Relaxed structures: Lu2MnSe4

The amount of S in Lu2MnSe4 was varied, by putting it in place of one Se atom in cells of 28 and 14 atoms. In each cell the atoms and the lattice relaxed.

Lu2MnSe4 (Fd-3m), spin-polarized, relaxed in PBEsol:
{"group": "Fd-3m", "origin": 2, "cell": {"a": 11.257}, "sites": [["Lu", "16c", 0, 0, 0], ["Mn", "8b", 0.125, 0.125, 0.625], ["Se", "32e", 0.0034, 0.0034, 0.2466]]}

Lu2MnSe4 (Fd-3m), spin-polarized, relaxed in r2SCAN:
{"group": "Fd-3m", "origin": 2, "cell": {"a": 11.404}, "sites": [["Lu", "16c", 0, 0, 0], ["Mn", "8b", 0.125, 0.125, 0.625], ["Se", "32e", 0.0045, 0.0045, 0.2455]]}

Lu2MnSe4 (Fd-3m), spin-polarized, relaxed in HSE06:
{"group": "Fd-3m", "origin": 2, "cell": {"a": 11.468}, "sites": [["Lu", "16c", 0, 0, 0], ["Mn", "8b", 0.125, 0.125, 0.625], ["Se", "32e", 0.005, 0.005, 0.245]]}

S substituting for Se in Lu2MnSe4 (Fd-3m), 6.25% S, spin-polarized, relaxed in PBEsol:
28
Lattice="5.613 -0.003 5.613 5.6159 0 -5.6159 -0.003 11.2136 -0.003" pbc="T T T"
Se 4.254 6.98 -4.242
Mn 2.824 8.423 -2.791
Lu 4.204 1.379 -1.412
Se 6.983 1.373 -1.365
Se 4.17 4.155 -1.446
Se 1.374 6.98 -1.362
Se 7.065 7.052 -1.434
Lu 7.062 9.823 -1.406
Se 4.278 9.832 -1.338
Mn 5.61 5.607 -0.006
Se 4.251 1.373 1.367
Lu 7.024 1.401 1.408
Se 9.801 1.412 1.418
Se 1.367 4.248 1.367
Se 7.056 4.171 1.44
Lu 9.826 4.195 1.393
Lu 1.41 7.021 1.41
Se 4.182 7.052 1.449
Se 1.427 9.798 1.427
Lu 4.21 9.823 1.446
Se 6.987 9.845 1.371
Mn 2.811 2.815 2.811
S 4.118 9.735 4.118
Se 7.034 1.412 4.185
Lu 7.009 4.195 4.211
Se 4.241 4.277 4.241
Lu 4.221 7.067 4.221
Mn 5.513 11.109 5.513

S substituting for Se in Lu2MnSe4 (Fd-3m), 6.25% S, spin-polarized, relaxed in r2SCAN:
28
Lattice="5.6855 -0.0025 5.6855 5.6882 0 -5.6882 -0.0025 11.3663 -0.0025" pbc="T T T"
Se 4.32 7.063 -4.312
Mn 2.862 8.537 -2.826
Se 4.211 4.2 -1.477
Se 7.167 7.162 -1.467
Lu 4.26 1.401 -1.428
Se 7.064 1.374 -1.37
Se 1.376 7.063 -1.368
Lu 7.151 9.954 -1.423
Se 4.344 9.985 -1.344
Mn 5.684 5.684 -0.005
Se 4.318 1.374 1.376
Lu 7.114 1.42 1.426
Se 1.371 4.319 1.371
Lu 9.953 4.255 1.411
Lu 1.427 7.115 1.427
Se 7.066 9.993 1.378
Se 9.911 1.449 1.452
Se 7.159 4.214 1.471
Se 4.221 7.162 1.479
Se 1.46 9.912 1.46
Lu 4.265 9.954 1.463
Mn 2.847 2.853 2.847
Se 7.14 1.449 4.223
S 4.162 9.854 4.162
Se 4.31 4.345 4.31
Lu 7.1 4.255 4.265
Lu 4.272 7.159 4.272
Mn 5.593 11.27 5.593

S substituting for Se in Lu2MnSe4 (Fd-3m), 6.25% S, spin-polarized, relaxed in HSE06:
28
Lattice="5.717 -0.0039 5.717 5.7213 0 -5.7213 -0.0039 11.4314 -0.0039" pbc="T T T"
Se 4.351 7.098 -4.343
Mn 2.879 8.585 -2.843
Se 4.229 4.218 -1.492
Se 7.213 7.208 -1.483
Lu 4.284 1.407 -1.438
Se 7.098 1.376 -1.374
Se 1.378 7.098 -1.37
Lu 7.192 10.01 -1.433
Se 4.374 10.046 -1.347
Mn 5.715 5.716 -0.006
Se 4.347 1.376 1.376
Lu 7.153 1.428 1.432
Se 1.372 4.348 1.372
Lu 10.008 4.278 1.417
Lu 1.434 7.154 1.434
Se 7.1 10.055 1.378
Se 9.96 1.461 1.464
Se 7.205 4.231 1.484
Se 4.239 7.208 1.492
Se 1.472 9.962 1.472
Lu 4.288 10.01 1.47
Mn 2.861 2.869 2.861
Se 7.185 1.461 4.238
S 4.179 9.905 4.179
Lu 7.138 4.278 4.287
Se 4.339 4.375 4.339
Lu 4.296 7.2 4.296
Mn 5.623 11.334 5.623

S substituting for Se in Lu2MnSe4 (Fd-3m), 12.5% S, spin-polarized, relaxed in PBEsol:
14
Lattice="0 -5.5972 5.5972 0.0047 -5.5925 -5.5925 5.5925 5.5925 -0.0047" pbc="T T T"
Mn 2.825 -2.773 -2.773
Lu 1.441 -6.988 -1.391
Se 1.379 -4.219 -1.353
Lu 4.201 1.436 -1.396
Se 4.258 -1.339 -1.339
Se 1.379 -6.95 1.379
Lu 1.415 -4.182 1.415
Se 4.187 -4.174 1.424
Se 1.424 -1.41 1.424
Lu 4.201 -1.396 1.436
Se 4.239 1.374 1.374
S 4.106 -1.491 4.106
Se 1.424 -4.174 4.187
Mn 5.492 -0.105 5.492

S substituting for Se in Lu2MnSe4 (Fd-3m), 12.5% S, spin-polarized, relaxed in r2SCAN:
14
Lattice="0 -5.6709 5.6709 0.0042 -5.6667 -5.6667 5.6667 5.6667 -0.0042" pbc="T T T"
Mn 2.861 -2.81 -2.81
Lu 1.458 -7.081 -1.41
Se 1.383 -4.288 -1.36
Lu 4.256 1.454 -1.415
Se 4.327 -1.344 -1.344
Se 1.383 -7.031 1.383
Lu 1.431 -4.24 1.431
Se 4.307 1.379 1.379
Se 4.224 -4.214 1.457
Se 1.457 -1.447 1.457
Lu 4.256 -1.415 1.454
Se 1.457 -4.214 4.224
S 4.151 -1.52 4.151
Mn 5.574 -0.097 5.574

S substituting for Se in Lu2MnSe4 (Fd-3m), 12.5% S, spin-polarized, relaxed in HSE06:
14
Lattice="0 -5.7043 5.7043 0.007 -5.6973 -5.6973 5.6973 5.6973 -0.007" pbc="T T T"
Mn 2.879 -2.825 -2.825
Lu 1.468 -7.122 -1.417
Se 1.387 -4.318 -1.362
Lu 4.28 1.461 -1.424
Se 4.358 -1.346 -1.346
Se 1.387 -7.066 1.387
Lu 1.44 -4.264 1.44
Se 4.336 1.38 1.38
Se 4.241 -4.234 1.47
Se 1.47 -1.463 1.47
Lu 4.28 -1.424 1.461
Se 1.47 -4.234 4.241
S 4.168 -1.536 4.168
Mn 5.605 -0.099 5.605
